Relaxed structures: TiNiAl

A uniaxial stress strained TiNiAl along [010]. Positive strain is tensile. Indices refer to the conventional cell of the ordered crystal (Amm2). On the hexagonal axes of the simpler crystal in which Al and Ni aren't told apart, [010] is of the type <11-20>. The atoms and the rest of the lattice relaxed, so that the only stress is the imposed one.

TiNiAl (Amm2), spin-polarized, relaxed in LDA (VASP):
{"group": "Amm2", "cell": {"a": 7.808, "b": 4.927, "c": 8.256}, "sites": [["Al", "4c", 0.2382, 0, 0.9905], ["Al", "4e", 0.5, 0.2431, 0.5956], ["Ni", "2a", 0, 0, 0.1692], ["Ni", "2b", 0.5, 0, 0.8389], ["Ni", "4d", 0, 0.2395, 0.4131], ["Ti", "4c", 0.1721, 0, 0.6625], ["Ti", "4c", 0.2915, 0, 0.3341]]}

TiNiAl (Amm2), +1% uniaxial strain along [010], spin-polarized, relaxed in LDA (VASP):
{"group": "Amm2", "cell": {"a": 7.792, "b": 4.976, "c": 8.239}, "sites": [["Al", "4c", 0.238, 0, 0.9903], ["Al", "4e", 0.5, 0.2427, 0.5955], ["Ni", "2a", 0, 0, 0.1695], ["Ni", "2b", 0.5, 0, 0.8388], ["Ni", "4d", 0, 0.2386, 0.4136], ["Ti", "4c", 0.172, 0, 0.6621], ["Ti", "4c", 0.2907, 0, 0.3342]]}

TiNiAl (Amm2), +2% uniaxial strain along [010], spin-polarized, relaxed in LDA (VASP):
{"group": "Amm2", "cell": {"a": 7.774, "b": 5.026, "c": 8.222}, "sites": [["Al", "4c", 0.2378, 0, 0.9901], ["Al", "4e", 0.5, 0.2423, 0.5953], ["Ni", "2a", 0, 0, 0.1698], ["Ni", "2b", 0.5, 0, 0.8386], ["Ni", "4d", 0, 0.2376, 0.4141], ["Ti", "4c", 0.172, 0, 0.6619], ["Ti", "4c", 0.29, 0, 0.3343]]}

TiNiAl (Amm2), +3% uniaxial strain along [010], spin-polarized, relaxed in LDA (VASP):
{"group": "Amm2", "cell": {"a": 7.76, "b": 5.075, "c": 8.204}, "sites": [["Al", "4c", 0.2376, 0, 0.9899], ["Al", "4e", 0.5, 0.2419, 0.5951], ["Ni", "2a", 0, 0, 0.1701], ["Ni", "2b", 0.5, 0, 0.8384], ["Ni", "4d", 0, 0.2364, 0.4148], ["Ti", "4c", 0.1721, 0, 0.6616], ["Ti", "4c", 0.289, 0, 0.3343]]}

TiNiAl (Amm2), +3% uniaxial strain along [010], other dimensions held, spin-polarized, relaxed in LDA (VASP):
{"group": "Amm2", "cell": {"a": 7.808, "b": 5.075, "c": 8.256}, "sites": [["Al", "4c", 0.2375, 0, 0.9898], ["Al", "4e", 0.5, 0.2421, 0.5954], ["Ni", "2a", 0, 0, 0.1699], ["Ni", "2b", 0.5, 0, 0.8387], ["Ni", "4d", 0, 0.2368, 0.4145], ["Ti", "4c", 0.1718, 0, 0.6617], ["Ti", "4c", 0.288, 0, 0.3342]]}
